La2Zn2SiGe (C2/m)

This crystal was modelled from LaZnSi (P63/mmc) by replacing 50% of the Si by Ge in an ordered pattern.

Our DFT code relaxed the cell in r2SCAN, with our DFT code's soft PAW datasets, plane waves to 500 eV, Gaussian smearing of 0.1 eV. A copy was also relaxed with the hybrid HSE06 (our DFT code), PBEsol (our DFT code) and the machine-learned potential PET-OMAD-S.

Computing times, on virtual CPUs of a shared AMD EPYC server
Method | k-points | One run
r2SCAN (our DFT code) | 7×7×7 | 1.8 min on 2 CPUs
PBEsol (our DFT code) | 7×7×7 | 1.9 min on 1 CPU
r2SCAN+SOC (our DFT code) | 7×7×7 | 2.2 min on 6 CPUs
MGGAC (VASP) | 7×7×7 | not given
HSE06 (our DFT code) | 7×7×7 | 66 s on 16 CPUs
PET-OMAD-S | n/a | under 1 s on 1 CPU
One run is the wall time to compute the 12-atom cell from scratch, at fixed geometry with those k-points, plus any analysis of its bands, orbitals and charges, which differs between methods.

HSE06 tends to make a metal's bands too wide and its moments too large, so a GGA is often nearer to measurement. The density of states is a broadened average over interpolated bands, and can be 20% or more from the value at the Fermi level itself. The k-mesh alone can make changes of about 3% in the density of states, so its trend here is hardly resolved.

The crystal is monoclinic, C2/m (No. 12), with a = 19.138 Å, b = 4.229 Å, c = 7.328 Å, β = 112.5°. Its sites are Ge 4i (0.3751, 0, 0.041); Si 4i (0.1251, 0, 0.458); Zn 4i (0.1249, 0, 0.786), 4i (0.6251, 0, 0.297); La 2a (0, 0, 0), 2d (0, 1/2, 1/2), 4i (0.2496, 0, 0.251).

Property | r2SCAN | HSE06 | PBEsol | PET-OMAD-S
Formation energy (eV/atom) | −0.761 | −0.752 | −0.691 | −0.658
Volume per atom (Å³) | 22.83 | 22.91 | 22.02 | 21.99
Bulk modulus (GPa) | 79 | n/a | 82 | 74
Density of states within 0.4 eV of E_F (states/eV per atom) | 0.56 | 0.51 | 0.61 | n/a
Shear modulus (GPa) | 60 | n/a | 60 | 47
Debye temperature from elasticity (K) | 362 | n/a | 358 | 318

It has no band gap in r2SCAN, and the states at the Fermi level are mainly La d. It has none in HSE06 either. PBEsol in the program GPAW has no result, as it didn't converge within the allowed steps.

At 0 K, PBEsol finds no imaginary vibration at the zone centre.